Relaxed structures: Mg2Br3I

Hydrostatic pressure was applied to Mg2Br3I. The atoms and the lattice relaxed at each pressure.

Mg2Br3I (P3m1), at 1 GPa, relaxed in PBE+D3(BJ) (VASP):
{"group": "P3m1", "cell": {"a": 3.867, "c": 12.421}, "sites": [["Br", "1b", "1/3", "2/3", 0.1243], ["Br", "1c", "2/3", "1/3", 0.3684], ["Br", "1c", "2/3", "1/3", 0.8865], ["I", "1b", "1/3", "2/3", 0.6285], ["Mg", "1a", 0, 0, 0.0055], ["Mg", "1a", 0, 0, 0.4868]]}

Mg2Br3I (P3m1), at 2 GPa, relaxed in PBE+D3(BJ) (VASP):
{"group": "P3m1", "cell": {"a": 3.836, "c": 12.202}, "sites": [["Br", "1b", "1/3", "2/3", 0.1265], ["Br", "1c", "2/3", "1/3", 0.3661], ["Br", "1c", "2/3", "1/3", 0.8845], ["I", "1b", "1/3", "2/3", 0.6307], ["Mg", "1a", 0, 0, 0.0056], ["Mg", "1a", 0, 0, 0.4866]]}

Mg2Br3I (P3m1), at 3 GPa, relaxed in PBE+D3(BJ) (VASP):
{"group": "P3m1", "cell": {"a": 3.808, "c": 12.037}, "sites": [["Br", "1b", "1/3", "2/3", 0.1282], ["Br", "1c", "2/3", "1/3", 0.3644], ["Br", "1c", "2/3", "1/3", 0.883], ["I", "1b", "1/3", "2/3", 0.6323], ["Mg", "1a", 0, 0, 0.0057], ["Mg", "1a", 0, 0, 0.4864]]}
